RbBeBr3 (Cmc21)

RbBeBr3 was modelled from RbBeCl3 (Cmc21) by replacing Cl by Br.

Our DFT code relaxed the cell in r2SCAN, with our DFT code's soft PAW datasets, plane waves to 500 eV, Gaussian smearing of 0.02 eV. That geometry also served for G0W0@HSE06 (VASP). A copy was also relaxed with PBEsol (our DFT code).

Computing times, on virtual CPUs of a shared Intel Xeon server
Method | k-points | One run
r2SCAN (our DFT code) | 4×4×4 | 3 min on 1 CPU
PBEsol (our DFT code) | 4×4×4 | 1.8 min on 1 CPU
r2SCAN-L (VASP) | 4×4×4 | not given
r2SCAN+D3(BJ) (VASP) | 4×4×4 | not given
HSE06 (our DFT code) | 2×2×2 | 70 s on 1 CPU
DD-RSH-CAM (our DFT code) | 2×2×2 | 2.6 min on 1 CPU
G0W0@HSE06 (VASP) | 2×2×2 | not given
evGW@r2SCAN (VASP) | 2×2×2 | not given
G0W0+BSE (VASP) | 3×3×3 | not given
One run is the wall time to compute the 10-atom cell from scratch, at fixed geometry with those k-points, plus any analysis of its bands, orbitals and charges, which differs between methods. One run of DD-RSH-CAM (our DFT code) leaves out the run for its permittivity. The time of a method with +BSE in its name includes its semilocal bands and screening, but not the run whose gap it borrows.

The G0W0@HSE06 gap is rough, as its basis and k-mesh aren't fully converged. The formation energy's elemental references include the Br2 molecule.

The crystal is orthorhombic (Cmc21). Its primitive cell in extended XYZ format, in Å:
10
Lattice="0 -7.0481 3.6784 0 7.0481 3.6784 -6.1364 0 0" pbc="T T T"
Be -5.589 1.049 3.678
Be -2.521 -1.049 3.678
Br -3.303 1.033 3.678
Br -0.235 -1.033 3.678
Br -0.015 2.034 5.503
Br -3.083 -2.034 1.854
Br -0.015 2.034 1.854
Br -3.083 -2.034 5.503
Rb -0.051 5.059 3.678
Rb -3.119 -5.059 3.678

At 0 K, r2SCAN finds no imaginary vibration at the zone centre, though PBEsol finds almost no stiffness against one strain.

Method | Band gap (eV) | Formation energy (eV/atom) | Volume per atom (Å³) | Mean static permittivity
r2SCAN | 5.05 | −1.643 | 31.82 | 5.8
G0W0@HSE06 | 7.05 | n/a | n/a | n/a
PBEsol | 4.32 | −1.478 | 31.18 | n/a

In r2SCAN the gap is indirect; the valence edge is mainly Br p; the conduction edge is mainly Rb s and Br s. evGW@r2SCAN tends to overestimate gaps. The self-consistent evGW@r2SCAN in the program VASP gives a band gap of 7.56 eV. The machine-learned potential PET-OMat-S disagrees on the volume per atom, giving 34.90 Å³. r2SCAN+D4 in our DFT code has no result, as its dispersion term jumps near this geometry. Excitons were added by the Bethe-Salpeter equation (G0W0+BSE, in VASP), on PBEsol bands moved rigidly to the gap of G0W0@HSE06. The equation's k-mesh and limited bands can put its refractive index 5% off, or 10% near the absorption edge. Too narrow a borrowed gap puts the excitons too low by as much, and an index too high. In G0W0+BSE, the mean refractive index at 589 nm is 1.77.